Relaxed structures: NiFe

A uniaxial stress strained NiFe along [010]. Positive strain is tensile. Indices refer to the conventional cell of the ordered crystal (C2/m). On the hexagonal axes of the simpler crystal in which Fe and Ni aren't told apart, [010] is of the type <11-20>. The atoms and the rest of the lattice relaxed, so that the only stress is the imposed one.

NiFe (C2/m), -3% uniaxial strain along [010], spin-polarized, relaxed in PBE:
{"group": "C2/m", "cell": {"a": 9.408, "b": 2.433, "c": 4.433, "beta": 118.1}, "sites": [["Fe", "4i", 0.1235, 0.5, 0.9631], ["Ni", "4i", 0.1259, 0, 0.4639]]}

NiFe (C2/m), -1.5% uniaxial strain along [010], spin-polarized, relaxed in PBE:
{"group": "C2/m", "cell": {"a": 9.383, "b": 2.471, "c": 4.406, "beta": 117.96}, "sites": [["Fe", "4i", 0.1231, 0.5, 0.2859], ["Ni", "4i", 0.1261, 0, 0.79]]}

NiFe (C2/m), +1.5% uniaxial strain along [010], spin-polarized, relaxed in PBE:
{"group": "C2/m", "cell": {"a": 9.33, "b": 2.546, "c": 4.349, "beta": 117.75}, "sites": [["Fe", "4i", 0.1225, 0.5, 0.2908], ["Ni", "4i", 0.126, 0, 0.7948]]}

NiFe (C2/m), +3% uniaxial strain along [010], spin-polarized, relaxed in PBE:
{"group": "C2/m", "cell": {"a": 9.3, "b": 2.584, "c": 4.32, "beta": 117.65}, "sites": [["Fe", "4i", 0.1223, 0.5, 0.2938], ["Ni", "4i", 0.1259, 0, 0.7975]]}

NiFe (C2/m), +3% uniaxial strain along [010], other dimensions held, spin-polarized, relaxed in PBE:
{"group": "C2/m", "cell": {"a": 9.357, "b": 2.584, "c": 4.378, "beta": 117.85}, "sites": [["Fe", "4i", 0.1224, 0.5, 0.292], ["Ni", "4i", 0.1259, 0, 0.7959]]}
